Trigonal ThSn2O6 from first principles

This crystal was derived from ThTi2O6 (C2/c) by replacing Ti by Sn.

How was it computed?
The geometry is from r2SCAN (our DFT code, 500 eV cutoff) under symmetry constraints. Single-point runs followed with the hybrid HSE06 (VASP). Values from PBEsol (our DFT code) and the machine-learned potential SevenNet-0 follow a separate relaxation.

Computing times, on virtual CPUs of a shared Intel Xeon (Granite Rapids) server
Method | k-points | One run
r2SCAN (our DFT code) | 3×3×4 | 2.2 min on 1 CPU
PBEsol (our DFT code) | 3×3×4 | 1.8 min on 1 CPU
HSE06 (VASP) | 2×2×3 | not given
SevenNet-0 | n/a | under 1 s on 1 CPU
One run is the wall time to compute the 18-atom cell from scratch, at fixed geometry with those k-points, plus any analysis of its bands, orbitals and charges, which differs between methods.

Spin-orbit coupling is left out of the properties listed below, though the crystal holds Th.

Where are the atoms?
data_ThSn2O6
_symmetry_space_group_name_H-M 'P-31m'
_symmetry_Int_Tables_number 162
_cell_length_a 5.364
_cell_length_b 5.364
_cell_length_c 5.024
_cell_angle_alpha 90
_cell_angle_beta 90
_cell_angle_gamma 120
loop_
_atom_site_label
_atom_site_fract_x
_atom_site_fract_y
_atom_site_fract_z
O1 0 0.3546 0.2755
Sn1 0.3333 0.6667 0.5
Th1 0 0 0

Th has 6 O at 2.35 Å; Sn has 6 O at 2.07 Å.

What does the calculation predict?
Property | Method and value
Band gap (eV) | r2SCAN gives 3.99, HSE06 gives 5.02, PBEsol gives 3.22
Formation energy (eV/atom) | r2SCAN gives −2.571, PBEsol gives −2.400, SevenNet-0 gives −2.379
Volume per atom (Å³) | r2SCAN gives 13.91, PBEsol gives 13.84, SevenNet-0 gives 14.29
Mean static permittivity | r2SCAN gives 14.5, PBEsol gives 15.1
Bulk modulus (GPa) | PBEsol gives 167, SevenNet-0 gives 150
Harmonic-mean electron mass (m_e) | r2SCAN gives 0.461, PBEsol gives 0.453

In r2SCAN the valence edge is mainly O p. mBJ in the program VASP has no result, as it failed a test of convergence.

What is known of its stability?
At 0 K, r2SCAN finds no imaginary vibration at the zone centre.